Crystal record: Y2HfRh2 (P4/mbm)

The starting structure is a calculated one from the Alexandria database (agm003027483).

How was it computed?
r2SCAN: meta-GGA DFT (VASP), gave the structure
PBEsol: plane-wave DFT (VASP), relaxed for itself
MACE-MPA-0: machine-learned potential, relaxed for itself

Computing times, on virtual CPUs of a shared Intel Xeon server
Method | k-points | One run
r2SCAN (VASP) | 5×5×8 | not given
r2SCAN (GPAW) | 5×5×8 | 3.4 min on 8 CPUs
PBEsol (VASP) | 5×5×8 | not given
v2-sregTM (VASP) | 5×5×8 | not given
MACE-MPA-0 | n/a | under 1 s on 1 CPU
One run is the wall time to compute the 10-atom cell from scratch, at fixed geometry with those k-points, plus any analysis of its bands, orbitals and charges, which differs between methods.

The density of states is a broadened average over interpolated bands, and can be 20% or more from the value at the Fermi level itself.

Where are the atoms?
data_Y2HfRh2
_symmetry_space_group_name_H-M 'P4/mbm'
_symmetry_Int_Tables_number 127
_cell_length_a 7.029
_cell_length_b 7.029
_cell_length_c 4.366
_cell_angle_alpha 90
_cell_angle_beta 90
_cell_angle_gamma 90
loop_
_atom_site_label
_atom_site_fract_x
_atom_site_fract_y
_atom_site_fract_z
Y1 0.3291 0.1709 0
Rh1 0.1404 0.3596 0.5
Hf1 0 0 0.5

What does the calculation predict?
Formation energy (eV/atom): r2SCAN gives −0.718, PBEsol gives −0.647, MACE-MPA-0 gives −0.672
Volume per atom (Å³): r2SCAN gives 21.57, PBEsol gives 20.89, MACE-MPA-0 gives 21.69
Bulk modulus (GPa): MACE-MPA-0 gives 101
Density of states at E_F (states/eV per atom): r2SCAN gives 0.70, PBEsol gives 0.73
Highest phonon at Γ (cm⁻¹): PBEsol gives 189, MACE-MPA-0 gives 167

It has no band gap in r2SCAN, and the states at the Fermi level are mainly Y d, Hf d and Rh d.

What is known of its stability?
At 0 K, PBEsol finds no imaginary vibration at the zone centre.